Relaxed structures: PdNiGe

In PdNiGe, one Ge atom in 8 was replaced by Mn, Cd or Au. All runs used one cell of 24 atoms, in which the atoms and the lattice relaxed.

PdNiGe (P4/nmm), relaxed in PBEsol (VASP):
{"group": "P4/nmm", "origin": 2, "cell": {"a": 3.583, "c": 6.211}, "sites": [["Ge", "2c", 0.25, 0.25, 0.7543], ["Ni", "2a", 0.25, 0.75, 0], ["Pd", "2c", 0.25, 0.25, 0.3599]]}

Mn substituting for Ge in PdNiGe (P4/nmm), 1 in 8, spin-polarized, relaxed in PBEsol (VASP):
{"group": "I4mm", "cell": {"a": 7.136, "c": 12.542}, "sites": [["Ge", "2a", 0, 0, 0.8778], ["Ge", "4b", 0, 0.5, 0.3778], ["Ge", "8c", 0.2498, 0.2498, 0.6238], ["Mn", "2a", 0, 0, 0.3712], ["Ni", "8d", 0, 0.25, 0.5015], ["Ni", "8d", 0, 0.2507, 0.0002], ["Pd", "2a", 0, 0, 0.1705], ["Pd", "2a", 0, 0, 0.6791], ["Pd", "4b", 0, 0.5, 0.1818], ["Pd", "8c", 0.2459, 0.2459, 0.8201]]}

Mn substituting for Ge in PdNiGe (P4/nmm), 1 in 8, spin-polarized, relaxed in r2SCAN (VASP):
{"group": "I4mm", "cell": {"a": 7.194, "c": 12.579}, "sites": [["Ge", "2a", 0, 0, 0.8786], ["Ge", "4b", 0, 0.5, 0.3791], ["Ge", "8c", 0.25, 0.25, 0.6228], ["Mn", "2a", 0, 0, 0.3704], ["Ni", "8d", 0, 0.2505, 0], ["Ni", "8d", 0, 0.2515, 0.5026], ["Pd", "2a", 0, 0, 0.1687], ["Pd", "2a", 0, 0, 0.6785], ["Pd", "4b", 0, 0.5, 0.1825], ["Pd", "8c", 0.2451, 0.2451, 0.8198]]}

Cd substituting for Ge in PdNiGe (P4/nmm), 1 in 8, relaxed in PBEsol (VASP):
{"group": "I4mm", "cell": {"a": 7.166, "c": 12.647}, "sites": [["Cd", "2a", 0, 0, 0.3665], ["Ge", "2a", 0, 0, 0.8785], ["Ge", "4b", 0, 0.5, 0.3791], ["Ge", "8c", 0.2492, 0.2492, 0.1237], ["Ni", "8d", 0, 0.2505, 0.9994], ["Ni", "8d", 0, 0.256, 0.5064], ["Pd", "2a", 0, 0, 0.1617], ["Pd", "2a", 0, 0, 0.6776], ["Pd", "4b", 0, 0.5, 0.1834], ["Pd", "8c", 0.2381, 0.2381, 0.8181]]}

Cd substituting for Ge in PdNiGe (P4/nmm), 1 in 8, relaxed in r2SCAN (VASP):
{"group": "I4mm", "cell": {"a": 7.22, "c": 12.676}, "sites": [["Cd", "2a", 0, 0, 0.3667], ["Ge", "2a", 0, 0, 0.8793], ["Ge", "4b", 0, 0.5, 0.3802], ["Ge", "8c", 0.2492, 0.2492, 0.1228], ["Ni", "8d", 0, 0.2505, 0.9994], ["Ni", "8d", 0, 0.2565, 0.5067], ["Pd", "2a", 0, 0, 0.161], ["Pd", "2a", 0, 0, 0.6772], ["Pd", "4b", 0, 0.5, 0.184], ["Pd", "8c", 0.2379, 0.2379, 0.818]]}

Au substituting for Ge in PdNiGe (P4/nmm), 1 in 8, relaxed in PBEsol (VASP):
{"group": "I4mm", "cell": {"a": 7.15, "c": 12.672}, "sites": [["Au", "2a", 0, 0, 0.3669], ["Ge", "2a", 0, 0, 0.8785], ["Ge", "4b", 0, 0.5, 0.3788], ["Ge", "8c", 0.2492, 0.2492, 0.1242], ["Ni", "8d", 0, 0.251, 0.9994], ["Ni", "8d", 0, 0.254, 0.5065], ["Pd", "2a", 0, 0, 0.1605], ["Pd", "2a", 0, 0, 0.6781], ["Pd", "4b", 0, 0.5, 0.1829], ["Pd", "8c", 0.2369, 0.2369, 0.818]]}

Au substituting for Ge in PdNiGe (P4/nmm), 1 in 8, relaxed in r2SCAN (VASP):
{"group": "I4mm", "cell": {"a": 7.204, "c": 12.702}, "sites": [["Au", "2a", 0, 0, 0.3677], ["Ge", "2a", 0, 0, 0.8792], ["Ge", "4b", 0, 0.5, 0.38], ["Ge", "8c", 0.2491, 0.2491, 0.1233], ["Ni", "8d", 0, 0.2509, 0.9993], ["Ni", "8d", 0, 0.2547, 0.5069], ["Pd", "2a", 0, 0, 0.1599], ["Pd", "2a", 0, 0, 0.6774], ["Pd", "4b", 0, 0.5, 0.1835], ["Pd", "8c", 0.2364, 0.2364, 0.8177]]}
